Crystal record: Zr2VRe (R-3m)

Zr2VRe was derived from Nb2VMo (Fm-3m) by replacing Nb by Zr, then replacing Mo by W, then replacing W by Re.

PBEsol: plane-wave DFT (our DFT code), gave the structure
HSE06: hybrid DFT (our DFT code), relaxed for itself
SevenNet-l3i5: machine-learned potential, relaxed for itself

Computing times, on virtual CPUs of a shared AMD EPYC server
Method | k-points | One run
PBEsol (our DFT code) | 9×9×9 | 84 s on 1 CPU
v2-sregTM (VASP) | 9×9×9 | not given
r2SCAN (our DFT code) | 9×9×9 | 96 s on 1 CPU
HSEsol (our DFT code) | 7×7×7 | 47 s on 12 CPUs
HSE06 (our DFT code) | 7×7×7 | 56 s on 12 CPUs
SevenNet-l3i5 | n/a | under 1 s on 1 CPU
PBEsol+DMFT (w2dynamics) | 12×12×12 | not given
One run is the wall time to compute the 8-atom cell from scratch, at fixed geometry with those k-points, plus any analysis of its bands, orbitals and charges, which differs between methods. DMFT's k-points and times are for primitive cells, which can have fewer atoms, and one run covers its bands and all the iterations of its loop.

The relaxed crystal lies within 0.1 Å of the higher symmetry Fm-3m. In a test of crystals so near a higher symmetry, about one in twenty had stopped over 1 meV per atom short of its minimum. HSE06 tends to make a metal's bands too wide and its moments too large, so a GGA is often nearer to measurement. The density of states is a broadened average over interpolated bands, and can be 20% or more from the value at the Fermi level itself. Bulk Zr2VRe was computed with one antiparallel order, which can lower its symmetry. At its relaxed geometry under PBEsol, the parallel order ends about 80 meV per magnetic atom higher, and no other order was tried.

The crystal is trigonal (R-3m). Its 8-atom cell in extended XYZ format, in Å:
8
Lattice="-3.2778 0 -3.2778 0 -3.2778 -3.2778 -3.3074 -3.3074 6.5853" pbc="T T T"
V 0 0 0
V -3.293 -3.293 0.015
Zr -4.944 -4.944 1.666
Zr -4.934 -4.934 -1.621
Zr -1.651 -1.651 1.651
Zr -1.642 -1.642 -1.636
Re -3.3 -3.3 3.3
Re -3.285 -3.285 -3.27

At 0 K, PBEsol finds no imaginary vibration at the zone centre.

Property | Method and value
Formation energy (eV/atom) | PBEsol gives −0.055, HSE06 gives −0.378, SevenNet-l3i5 gives 0.009
Volume per atom (Å³) | PBEsol gives 17.73, HSE06 gives 18.39, SevenNet-l3i5 gives 18.58
Bulk modulus (GPa) | PBEsol gives 155, SevenNet-l3i5 gives 145
Density of states within 0.4 eV of E_F (states/eV per atom) | PBEsol gives 0.94, HSE06 gives 0.44
Shear modulus (GPa) | PBEsol gives 59, SevenNet-l3i5 gives 9
Debye temperature from elasticity (K) | PBEsol gives 314, SevenNet-l3i5 gives 129

It has no band gap in PBEsol, and the states at the Fermi level are mainly Zr d and V d. It has none in HSEsol or HSE06 either. Dynamical mean-field theory (PBEsol+DMFT in w2dynamics; U = 4.9 eV and J = 0.64 eV on V d) describes the paramagnet at 600 K. Such results depend on U and J. The paramagnet is a bad metal, in which d electrons of V scatter too strongly to form quasiparticles, so it has no mass enhancement. It has unscreened d moments of up to 2.6 μB.